Relaxed structures: NpCr2Ge2

In NpCr2Ge2, every Np atom was replaced by Sc or Gd. Each began in the structure of NpCr2Ge2, and the atoms and the lattice relaxed within its symmetry.

NpCr2Ge2 (I4/mmm), spin-polarized, unstable to distortion according to a learned potential, relaxed in PBEsol (our DFT code):
{"group": "I4/mmm", "cell": {"a": 3.886, "c": 10.917}, "sites": [["Cr", "4d", 0, 0.5, 0.25], ["Ge", "4e", 0, 0, 0.386], ["Np", "2a", 0, 0, 0]]}

NpCr2Ge2 (I4/mmm), spin-polarized, unstable to distortion according to a learned potential, relaxed in PBEsol+U (VASP):
{"group": "I4/mmm", "cell": {"a": 3.888, "c": 10.939}, "sites": [["Cr", "4d", 0, 0.5, 0.25], ["Ge", "4e", 0, 0, 0.3858], ["Np", "2a", 0, 0, 0]]}

NpCr2Ge2 (I4/mmm), spin-polarized, unstable to distortion according to a learned potential, relaxed in r2SCAN (VASP):
{"group": "I4/mmm", "cell": {"a": 4.045, "c": 11.048}, "sites": [["Cr", "4d", 0, 0.5, 0.25], ["Ge", "4e", 0, 0, 0.3885], ["Np", "2a", 0, 0, 0]]}

NpCr2Ge2 (I4/mmm), spin-polarized, unstable to distortion according to a learned potential, relaxed in rMS-RPBEl (VASP):
{"group": "I4/mmm", "cell": {"a": 3.971, "c": 11.144}, "sites": [["Cr", "4d", 0, 0.5, 0.25], ["Ge", "4e", 0, 0, 0.3891], ["Np", "2a", 0, 0, 0]]}

NpCr2Ge2 (I4/mmm), spin-polarized, unstable to distortion according to a learned potential, relaxed in HSE06 (our DFT code):
{"group": "I4/mmm", "cell": {"a": 4.116, "c": 10.975}, "sites": [["Cr", "4d", 0, 0.5, 0.25], ["Ge", "4e", 0, 0, 0.3891], ["Np", "2a", 0, 0, 0]]}

ScCr2Ge2 (I4/mmm), spin-polarized, unstable to distortion according to a learned potential, relaxed in PBEsol+U (VASP):
{"group": "I4/mmm", "cell": {"a": 3.789, "c": 10.921}, "sites": [["Cr", "4d", 0, 0.5, 0.25], ["Ge", "4e", 0, 0, 0.389], ["Sc", "2a", 0, 0, 0]]}

ScCr2Ge2 (I4/mmm), spin-polarized, unstable to distortion according to a learned potential, relaxed in rMS-RPBEl (VASP):
{"group": "I4/mmm", "cell": {"a": 3.898, "c": 11.012}, "sites": [["Cr", "4d", 0, 0.5, 0.25], ["Ge", "4e", 0, 0, 0.3905], ["Sc", "2a", 0, 0, 0]]}

ScCr2Ge2 (I4/mmm), spin-polarized, unstable to distortion according to a learned potential, relaxed in HSE06 (our DFT code):
{"group": "I4/mmm", "cell": {"a": 3.943, "c": 11.171}, "sites": [["Cr", "4d", 0, 0.5, 0.25], ["Ge", "4e", 0, 0, 0.3941], ["Sc", "2a", 0, 0, 0]]}

GdCr2Ge2 (I4/mmm), spin-polarized, unstable to distortion according to a learned potential, relaxed in PBEsol (our DFT code):
{"group": "I4/mmm", "cell": {"a": 3.936, "c": 10.915}, "sites": [["Cr", "4d", 0, 0.5, 0.25], ["Gd", "2a", 0, 0, 0], ["Ge", "4e", 0, 0, 0.3846]]}

GdCr2Ge2 (I4/mmm), spin-polarized, unstable to distortion according to a learned potential, relaxed in PBEsol+U (VASP):
{"group": "I4/mmm", "cell": {"a": 3.952, "c": 10.936}, "sites": [["Cr", "4d", 0, 0.5, 0.25], ["Gd", "2a", 0, 0, 0], ["Ge", "4e", 0, 0, 0.3838]]}

GdCr2Ge2 (I4/mmm), spin-polarized, unstable to distortion according to a learned potential, relaxed in r2SCAN (VASP):
{"group": "I4/mmm", "cell": {"a": 4.074, "c": 11.036}, "sites": [["Cr", "4d", 0, 0.5, 0.25], ["Gd", "2a", 0, 0, 0], ["Ge", "4e", 0, 0, 0.3874]]}

GdCr2Ge2 (I4/mmm), spin-polarized, unstable to distortion according to a learned potential, relaxed in rMS-RPBEl (VASP):
{"group": "I4/mmm", "cell": {"a": 4.046, "c": 11.039}, "sites": [["Cr", "4d", 0, 0.5, 0.25], ["Gd", "2a", 0, 0, 0], ["Ge", "4e", 0, 0, 0.3873]]}

GdCr2Ge2 (I4/mmm), spin-polarized, unstable to distortion according to a learned potential, relaxed in HSE06 (our DFT code):
{"group": "I4/mmm", "cell": {"a": 4.111, "c": 11.148}, "sites": [["Cr", "4d", 0, 0.5, 0.25], ["Gd", "2a", 0, 0, 0], ["Ge", "4e", 0, 0, 0.3901]]}

GdCr2Ge2 (I4/mmm), held on the lattice of NpCr2Ge2, spin-polarized, relaxed in PBEsol (our DFT code):
{"group": "I4/mmm", "cell": {"a": 3.886, "c": 10.917}, "sites": [["Cr", "4d", 0, 0.5, 0.25], ["Gd", "2a", 0, 0, 0], ["Ge", "4e", 0, 0, 0.3852]]}

GdCr2Ge2 (I4/mmm), held on the lattice of NpCr2Ge2, spin-polarized, relaxed in PBEsol+U (VASP):
{"group": "I4/mmm", "cell": {"a": 3.888, "c": 10.938}, "sites": [["Cr", "4d", 0, 0.5, 0.25], ["Gd", "2a", 0, 0, 0], ["Ge", "4e", 0, 0, 0.3846]]}

GdCr2Ge2 (I4/mmm), held on the lattice of NpCr2Ge2, spin-polarized, relaxed in r2SCAN (VASP):
{"group": "I4/mmm", "cell": {"a": 4.045, "c": 11.048}, "sites": [["Cr", "4d", 0, 0.5, 0.25], ["Gd", "2a", 0, 0, 0], ["Ge", "4e", 0, 0, 0.3877]]}

GdCr2Ge2 (I4/mmm), held on the lattice of NpCr2Ge2, spin-polarized, relaxed in rMS-RPBEl (VASP):
{"group": "I4/mmm", "cell": {"a": 3.959, "c": 11.136}, "sites": [["Cr", "4d", 0, 0.5, 0.25], ["Gd", "2a", 0, 0, 0], ["Ge", "4e", 0, 0, 0.3882]]}

GdCr2Ge2 (I4/mmm), held on the lattice of NpCr2Ge2, spin-polarized, relaxed in HSE06 (our DFT code):
{"group": "I4/mmm", "cell": {"a": 4.116, "c": 10.975}, "sites": [["Cr", "4d", 0, 0.5, 0.25], ["Gd", "2a", 0, 0, 0], ["Ge", "4e", 0, 0, 0.3894]]}
